Relaxed structures: Ta3SiC4

A uniaxial stress strained Ta3SiC4 along [001]. Positive strain is tensile. The atoms and the rest of the lattice relaxed, so that the only stress is the imposed one.

Ta3SiC4 (P-43m), +1% uniaxial strain along [001], relaxed in r2SCAN (VASP):
{"group": "P-42m", "cell": {"a": 4.707, "c": 4.771}, "sites": [["C", "4n", 0.2347, 0.2347, 0.2651], ["Si", "1c", 0, 0, 0.5], ["Ta", "1b", 0.5, 0.5, 0.5], ["Ta", "2e", 0, 0.5, 0]]}

Ta3SiC4 (P-43m), +1% uniaxial strain along [001], relaxed in PBEsol (VASP):
{"group": "P-42m", "cell": {"a": 4.687, "c": 4.752}, "sites": [["C", "4n", 0.2347, 0.2347, 0.2651], ["Si", "1c", 0, 0, 0.5], ["Ta", "1b", 0.5, 0.5, 0.5], ["Ta", "2e", 0, 0.5, 0]]}

Ta3SiC4 (P-43m), +2% uniaxial strain along [001], relaxed in r2SCAN (VASP):
{"group": "P-42m", "cell": {"a": 4.69, "c": 4.819}, "sites": [["C", "4n", 0.2347, 0.2347, 0.265], ["Si", "1c", 0, 0, 0.5], ["Ta", "1b", 0.5, 0.5, 0.5], ["Ta", "2e", 0, 0.5, 0]]}

Ta3SiC4 (P-43m), +2% uniaxial strain along [001], relaxed in PBEsol (VASP):
{"group": "P-42m", "cell": {"a": 4.669, "c": 4.799}, "sites": [["C", "4n", 0.2347, 0.2347, 0.2649], ["Si", "1c", 0, 0, 0.5], ["Ta", "1b", 0.5, 0.5, 0.5], ["Ta", "2e", 0, 0.5, 0]]}

Ta3SiC4 (P-43m), +3% uniaxial strain along [001], relaxed in r2SCAN (VASP):
{"group": "P-42m", "cell": {"a": 4.674, "c": 4.866}, "sites": [["C", "4n", 0.2347, 0.2347, 0.2649], ["Si", "1c", 0, 0, 0.5], ["Ta", "1b", 0.5, 0.5, 0.5], ["Ta", "2e", 0, 0.5, 0]]}

Ta3SiC4 (P-43m), +3% uniaxial strain along [001], relaxed in PBEsol (VASP):
{"group": "P-42m", "cell": {"a": 4.652, "c": 4.846}, "sites": [["C", "4n", 0.2347, 0.2347, 0.2648], ["Si", "1c", 0, 0, 0.5], ["Ta", "1b", 0.5, 0.5, 0.5], ["Ta", "2e", 0, 0.5, 0]]}

Ta3SiC4 (P-43m), +3% uniaxial strain along [001], relaxed in PBE (GPAW):
{"group": "P-42m", "cell": {"a": 4.689, "c": 4.884}, "sites": [["C", "4n", 0.2347, 0.2347, 0.2649], ["Si", "1c", 0, 0, 0.5], ["Ta", "1b", 0.5, 0.5, 0.5], ["Ta", "2e", 0, 0.5, 0]]}

Ta3SiC4 (P-43m), +3% uniaxial strain along [001], other dimensions held, relaxed in r2SCAN (VASP):
{"group": "P-42m", "cell": {"a": 4.724, "c": 4.866}, "sites": [["C", "4n", 0.2353, 0.2353, 0.2644], ["Si", "1c", 0, 0, 0.5], ["Ta", "1b", 0.5, 0.5, 0.5], ["Ta", "2e", 0, 0.5, 0]]}

Ta3SiC4 (P-43m), +3% uniaxial strain along [001], other dimensions held, relaxed in PBEsol (VASP):
{"group": "P-42m", "cell": {"a": 4.705, "c": 4.846}, "sites": [["C", "4n", 0.2353, 0.2353, 0.2644], ["Si", "1c", 0, 0, 0.5], ["Ta", "1b", 0.5, 0.5, 0.5], ["Ta", "2e", 0, 0.5, 0]]}
